Crystal record: Cs2SnS2O8 (R-3m)

Cs2SnS2O8 was modelled from Rb2PbSe2O8 (R-3m) by replacing Rb by Cs, then replacing Se by S, then replacing Pb by Sn.

How was it computed?
We optimised the atoms and lattice with plane-wave r2SCAN in our DFT code, keeping the symmetry. We then ran the hybrid HSE06 (VASP) on the result. For comparison we relaxed it with PBEsol (our DFT code).

Computing times, on virtual CPUs of a shared AMD EPYC server
Method | k-points | One run
r2SCAN (our DFT code) | 6×6×6 | 64 s on 1 CPU
PBEsol (our DFT code) | 6×6×6 | 34 s on 1 CPU
TASK (VASP) | 6×6×6 | not given
mBJ (VASP) | 6×6×6 | not given
HSE06 (VASP) | 3×3×3 | not given
RS-DDH (VASP) | 3×3×3 | not given
HSE06+BSE (VASP) | 4×4×4 | not given
One run is the wall time to compute the 13-atom cell from scratch, at fixed geometry with those k-points, plus any analysis of its bands, orbitals and charges, which differs between methods. One run of RS-DDH (VASP) leaves out the run for its permittivity. The time of a method with +BSE in its name includes its semilocal bands and screening, but not the run whose gap it borrows.

A machine-learned potential finds that this structure, once disturbed, distorts and gains at least 28 meV per atom. The formation energy's elemental references include the S8 molecule.

Where are the atoms?
data_Cs2SnS2O8
_symmetry_space_group_name_H-M 'R-3m'
_symmetry_Int_Tables_number 166
_cell_length_a 5.683
_cell_length_b 5.683
_cell_length_c 23.204
_cell_angle_alpha 90
_cell_angle_beta 90
_cell_angle_gamma 120
loop_
_atom_site_label
_atom_site_fract_x
_atom_site_fract_y
_atom_site_fract_z
O1 0 0 0.327
O2 0.1907 0.3814 0.079
S1 0 0 0.39
Cs1 0 0 0.2032
Sn1 0 0 0

What is known of its stability?
At 0 K, r2SCAN finds a vibration that is very soft or unstable.

What does the calculation predict?
Band gap (eV): r2SCAN gives 4.29, HSE06 gives 5.18, PBEsol gives 3.82
Formation energy (eV/atom): r2SCAN gives −1.753, PBEsol gives −1.718
Volume per atom (Å³): r2SCAN gives 16.64, PBEsol gives 16.35
Bulk modulus (GPa): PBEsol gives 29
Harmonic-mean electron mass (m_e): r2SCAN gives 1.182, PBEsol gives 1.154

In r2SCAN the gap is indirect; the valence edge is mainly O p and Sn s; the conduction edge is mainly Sn p. The hybrid RS-DDH in the program VASP disagrees on the band gap, giving 6.49 eV. Excitons were added by the Bethe-Salpeter equation (HSE06+BSE, in VASP), on PBEsol bands moved rigidly to the gap of HSE06. In tests, such excitons' binding energies lay up to 35% above those of published calculations. The ions are held still. In a polar crystal their screening weakens the real binding, at times severalfold if it is well under 1 eV. The equation's k-mesh and limited bands can put its refractive index 5% off, or 10% near the absorption edge. HSE06's gap is often 1 to 3 eV too narrow in a wide-gap crystal, and about 1 eV in a thin film, which puts the excitons too low by as much, and an index up to 15% too high. In HSE06+BSE, the lowest direct exciton's binding energy is 1.01 eV, the lowest bright exciton's energy is 4.31 eV and the mean refractive index at 589 nm is 1.90. The binding energy counts from the smallest direct gap, and that exciton is bright.